Orthorhombic SnSi3C from first principles

The starting structure is that of Si (Fd-3m), with 1/5 of the Si replaced by Sn and 1/5 of the Si replaced by C in one ordered arrangement.

How was it computed?
The geometry is from r2SCAN (our DFT code, 500 eV cutoff) under symmetry constraints. Values from PBEsol (our DFT code) and the machine-learned potential PET-MAD-S 1.6 follow a separate relaxation.

Computing times, on virtual CPUs of a shared AMD EPYC server
Method | k-points | One run
r2SCAN (our DFT code) | 8×8×8 | 1.8 min on 1 CPU
r2SCAN (VASP) | 8×8×8 | not given
PBEsol (our DFT code) | 8×8×8 | 60 s on 1 CPU
r2SCAN-L (VASP) | 8×8×8 | not given
OFR2 (VASP) | 8×8×8 | not given
r2SCAN+SOC (our DFT code) | 8×8×8 | 2.4 min on 2 CPUs
HSE06 (our DFT code) | 8×8×8 | 85 s on 8 CPUs
PET-MAD-S 1.6 | n/a | under 1 s on 1 CPU
One run is the wall time to compute the 10-atom cell from scratch, at fixed geometry with those k-points, plus any analysis of its bands, orbitals and charges, which differs between methods.

The formation energy's elemental references include diamond-cubic C. The hardness isn't simulated, but is estimated as 0.151 times the shear modulus, by Teter's empirical rule. In tests on known covalent crystals, that was typically within 20% of the measured hardness, and at times 50% off. It leaves out the hardening of real samples by alloying, dopants and other defects.

What does the calculation predict?
Formation energy (eV/atom): r2SCAN gives 0.371, PBEsol gives 0.378, PET-MAD-S 1.6 gives 0.361
Volume per atom (Å³): r2SCAN gives 18.36, PBEsol gives 18.17, PET-MAD-S 1.6 gives 18.26
Bulk modulus (GPa): PBEsol gives 104, PET-MAD-S 1.6 gives 104
Vickers hardness estimate (GPa): PBEsol gives 8.1, PET-MAD-S 1.6 gives 9.5

It has no band gap in r2SCAN. It has none in HSE06 either.

What is known of its stability?
At 0 K, PBEsol finds no imaginary vibration at the zone centre. In r2SCAN it is unstable against its elements.

Where are the atoms?
Orthorhombic, Imm2 (No. 44), with a = 3.697 Å, b = 3.753 Å, c = 26.467 Å
C 2a (0, 0, 0.0896), 2a (0, 0, 0.4974)
Si 2b (1/2, 0, 0.2513), 2a (0, 0, 0.7004), 2b (0, 1/2, 0.3567), 2a (0, 0, 0.3046), 2b (1/2, 0, 0.4613), 2a (0, 0, 0.9094)
Sn 2b (0, 1/2, 0.1358), 2b (1/2, 0, 0.0436)